Relaxed structures: MgCN2

In MgCN2, every C atom was replaced by Si or Ge. Each began in the structure of MgCN2, and the atoms and the lattice relaxed within its symmetry.

MgCN2 (R-3m), relaxed in SOGGA (VASP):
{"group": "R-3m", "cell": {"a": 3.249, "c": 14.15}, "sites": [["C", "3b", 0, 0, 0.5], ["Mg", "3a", 0, 0, 0], ["N", "6c", 0, 0, 0.413]]}

MgCN2 (R-3m), relaxed in vdW-DF2 (SIESTA):
{"group": "R-3m", "cell": {"a": 3.333, "c": 14.419}, "sites": [["C", "3b", 0, 0, 0.5], ["Mg", "3a", 0, 0, 0], ["N", "6c", 0, 0, 0.4125]]}

MgSiN2 (R-3m), unstable to distortion according to a learned potential, relaxed in HSE06 (our DFT code):
{"group": "R-3m", "cell": {"a": 3.361, "c": 16.14}, "sites": [["Mg", "3a", 0, 0, 0], ["N", "6c", 0, 0, 0.4019], ["Si", "3b", 0, 0, 0.5]]}

MgSiN2 (R-3m), unstable to distortion according to a learned potential, relaxed in PBEsol (VASP):
{"group": "R-3m", "cell": {"a": 3.333, "c": 16.173}, "sites": [["Mg", "3a", 0, 0, 0], ["N", "6c", 0, 0, 0.4009], ["Si", "3b", 0, 0, 0.5]]}

MgSiN2 (R-3m), unstable to distortion according to a learned potential, relaxed in r2SCAN (our DFT code):
{"group": "R-3m", "cell": {"a": 3.36, "c": 16.15}, "sites": [["Mg", "3a", 0, 0, 0], ["N", "6c", 0, 0, 0.4016], ["Si", "3b", 0, 0, 0.5]]}

MgSiN2 (R-3m), unstable to distortion according to a learned potential, relaxed in SOGGA (VASP):
{"group": "R-3m", "cell": {"a": 3.319, "c": 16.168}, "sites": [["Mg", "3a", 0, 0, 0], ["N", "6c", 0, 0, 0.4009], ["Si", "3b", 0, 0, 0.5]]}

MgSiN2 (R-3m), unstable to distortion according to a learned potential, relaxed in revTPSS (VASP):
{"group": "R-3m", "cell": {"a": 3.347, "c": 16.235}, "sites": [["Mg", "3a", 0, 0, 0], ["N", "6c", 0, 0, 0.4013], ["Si", "3b", 0, 0, 0.5]]}

MgSiN2 (R-3m), unstable to distortion according to a learned potential, relaxed in vdW-DF2 (SIESTA):
{"group": "R-3m", "cell": {"a": 3.452, "c": 16.472}, "sites": [["Mg", "3a", 0, 0, 0], ["N", "6c", 0, 0, 0.4015], ["Si", "3b", 0, 0, 0.5]]}

MgGeN2 (R-3m), unstable to distortion according to a learned potential, relaxed in HSE06 (our DFT code):
{"group": "R-3m", "cell": {"a": 3.423, "c": 16.49}, "sites": [["Ge", "3b", 0, 0, 0.5], ["Mg", "3a", 0, 0, 0], ["N", "6c", 0, 0, 0.3984]]}

MgGeN2 (R-3m), unstable to distortion according to a learned potential, relaxed in r2SCAN (our DFT code):
{"group": "R-3m", "cell": {"a": 3.42, "c": 16.486}, "sites": [["Ge", "3b", 0, 0, 0.5], ["Mg", "3a", 0, 0, 0], ["N", "6c", 0, 0, 0.398]]}

MgGeN2 (R-3m), unstable to distortion according to a learned potential, relaxed in SOGGA (VASP):
{"group": "R-3m", "cell": {"a": 3.386, "c": 16.428}, "sites": [["Ge", "3b", 0, 0, 0.5], ["Mg", "3a", 0, 0, 0], ["N", "6c", 0, 0, 0.3975]]}

MgGeN2 (R-3m), unstable to distortion according to a learned potential, relaxed in vdW-DF2 (SIESTA):
{"group": "R-3m", "cell": {"a": 3.539, "c": 16.898}, "sites": [["Ge", "3b", 0, 0, 0.5], ["Mg", "3a", 0, 0, 0], ["N", "6c", 0, 0, 0.3967]]}

MgSiN2 (R-3m), held on the lattice of MgCN2, relaxed in HSE06 (our DFT code):
{"group": "R-3m", "cell": {"a": 3.275, "c": 14.092}, "sites": [["Mg", "3a", 0, 0, 0], ["N", "6c", 0, 0, 0.3912], ["Si", "3b", 0, 0, 0.5]]}

MgSiN2 (R-3m), held on the lattice of MgCN2, relaxed in PBEsol (VASP):
{"group": "R-3m", "cell": {"a": 3.255, "c": 14.153}, "sites": [["Mg", "3a", 0, 0, 0], ["N", "6c", 0, 0, 0.3903], ["Si", "3b", 0, 0, 0.5]]}

MgSiN2 (R-3m), held on the lattice of MgCN2, relaxed in r2SCAN (our DFT code):
{"group": "R-3m", "cell": {"a": 3.264, "c": 14.125}, "sites": [["Mg", "3a", 0, 0, 0], ["N", "6c", 0, 0, 0.3911], ["Si", "3b", 0, 0, 0.5]]}

MgSiN2 (R-3m), held on the lattice of MgCN2, relaxed in SOGGA (VASP):
{"group": "R-3m", "cell": {"a": 3.249, "c": 14.15}, "sites": [["Mg", "3a", 0, 0, 0], ["N", "6c", 0, 0, 0.3902], ["Si", "3b", 0, 0, 0.5]]}

MgSiN2 (R-3m), held on the lattice of MgCN2, relaxed in revTPSS (VASP):
{"group": "R-3m", "cell": {"a": 3.274, "c": 14.19}, "sites": [["Mg", "3a", 0, 0, 0], ["N", "6c", 0, 0, 0.3906], ["Si", "3b", 0, 0, 0.5]]}

MgSiN2 (R-3m), held on the lattice of MgCN2, relaxed in vdW-DF2 (SIESTA):
{"group": "R-3m", "cell": {"a": 3.333, "c": 14.419}, "sites": [["Mg", "3a", 0, 0, 0], ["N", "6c", 0, 0, 0.3917], ["Si", "3b", 0, 0, 0.5]]}
